Relaxed structures: NbWS4

In NbWS4, one Nb atom in 4 was replaced by V, Cr or Ta. All runs used one cell of 24 atoms, in which the atoms and the lattice relaxed.

Cr substituting for Nb in NbWS4 (P-6m2), 1 in 4, spin-polarized, relaxed in PBE+D3(BJ) (GPAW):
{"group": "P-6m2", "cell": {"a": 6.394, "c": 11.953}, "sites": [["Cr", "1c", "1/3", "2/3", 0], ["Nb", "3j", 0.3262, 0.1631, 0], ["S", "2g", 0, 0, 0.1361], ["S", "2h", "1/3", "2/3", 0.3697], ["S", "6n", 0.0123, 0.5062, 0.1279], ["S", "6n", 0.3335, 0.1667, 0.3697], ["W", "1b", 0, 0, 0.5], ["W", "3k", 0.0001, 0.5001, 0.5]]}
